Computed properties of Ir2Ge3 (C2/c)

Ir2Ge3 was derived from Co2Ge3 (C2/c) by replacing Co by Ir.

r2SCAN: meta-GGA DFT (VASP), gave the structure
PET-OMat-S: machine-learned potential, relaxed for itself
LDA: plane-wave DFT (Quantum ESPRESSO), at the r2SCAN geometry

Computing times, on virtual CPUs of a shared Intel Xeon server
Method | k-points | One run
r2SCAN (VASP) | 7×7×5 | not given
r2SCAN (GPAW) | 7×7×5 | 5.3 min on 8 CPUs
LDA (Quantum ESPRESSO) | 7×7×5 | not given
mBEEF (VASP) | 7×7×5 | not given
LAK (VASP) | 7×7×5 | not given
PET-OMat-S | n/a | under 1 s on 1 CPU
One run is the wall time to compute the 10-atom cell from scratch, at fixed geometry with those k-points, plus any analysis of its bands, orbitals and charges, which differs between methods.

The density of states is a broadened average over interpolated bands, and can be 20% or more from the value at the Fermi level itself.

data_Ir2Ge3
_symmetry_space_group_name_H-M 'C2/c'
_symmetry_Int_Tables_number 15
_cell_length_a 11.228
_cell_length_b 5.54
_cell_length_c 6.885
_cell_angle_alpha 90
_cell_angle_beta 124.48
_cell_angle_gamma 90
loop_
_atom_site_label
_atom_site_fract_x
_atom_site_fract_y
_atom_site_fract_z
Ir1 0.0712 0.2386 0.5051
Ge1 0 0.6074 0.25
Ge2 0.185 0.0933 0.2862

At 0 K, PET-OMat-S finds no imaginary vibration in a supercell of 80 atoms.

Property | r2SCAN | PET-OMat-S | LDA
Formation energy (eV/atom) | −0.304 | −0.291 | n/a
Volume per atom (Å³) | 17.65 | 18.09 | n/a
Bulk modulus (GPa) | n/a | 126 | n/a
Density of states at E_F (states/eV per atom) | 0.19 | n/a | 0.26

It has no band gap in r2SCAN.